Relaxed structures: W4Mo

Films of W4Mo with (0001) faces were cut to different thicknesses. Each has the bulk's composition, and bare surfaces. Indices refer to the conventional cell of the ordered crystal (R-3m). On the cubic axes of the simpler crystal in which Mo and W aren't told apart, (0001) is of the type {111}. The in-plane lattice was held at the bulk's, and all atoms relaxed.

The (0001) surface of W4Mo (R-3m), 4.5 Å film, relaxed in PBEsol:
5
Lattice="4.4531 0 0 -2.2265 3.8565 0 0 0 16.6398" pbc="T T F"
W 0 0 6.743
W 0 2.571 7.476
Mo 2.227 1.285 8.32
W 0 0 9.163
W 0 2.571 9.897

The (0001) surface of W4Mo (R-3m), 9.1 Å film, relaxed in PBEsol:
10
Lattice="4.4531 0 0 -2.2265 3.8565 0 0 0 21.1872" pbc="T T F"
W 0 0 6.763
W 0 2.571 7.484
Mo 2.227 1.285 8.163
W 0 0 9.244
W 0 2.571 10.107
W 2.227 1.285 11.08
W 0 0 11.943
Mo 0 2.571 13.024
W 2.227 1.285 13.703
W 0 0 14.424

The (0001) surface of W4Mo (R-3m), 13.6 Å film, relaxed in PBEsol:
15
Lattice="4.4531 0 0 -2.2265 3.8565 0 0 0 25.7347" pbc="T T F"
W 0 0 6.767
W 0 2.571 7.491
Mo 2.227 1.285 8.173
W 0 0 9.25
W 0 2.571 10.127
W 2.227 1.285 11.041
W 0 0 11.967
Mo 0 2.571 12.867
W 2.227 1.285 13.768
W 0 0 14.694
W 0 2.571 15.607
W 2.227 1.285 16.485
Mo 0 0 17.562
W 0 2.571 18.243
W 2.227 1.285 18.967

The (0001) surface of W4Mo (R-3m), 18.2 Å film, relaxed in PBEsol:
20
Lattice="4.4531 0 0 -2.2265 3.8565 0 0 0 30.2822" pbc="T T F"
W 0 0 6.762
W 0 2.571 7.493
Mo 2.227 1.285 8.176
W 0 0 9.242
W 0 2.571 10.114
W 2.227 1.285 11.042
W 0 0 11.961
Mo 0 2.571 12.882
W 2.227 1.285 13.773
W 0 0 14.698
W 0 2.571 15.584
W 2.227 1.285 16.509
Mo 0 0 17.4
W 0 2.571 18.321
W 2.227 1.285 19.24
W 0 0 20.168
W 0 2.571 21.04
Mo 2.227 1.285 22.106
W 0 0 22.789
W 0 2.571 23.52
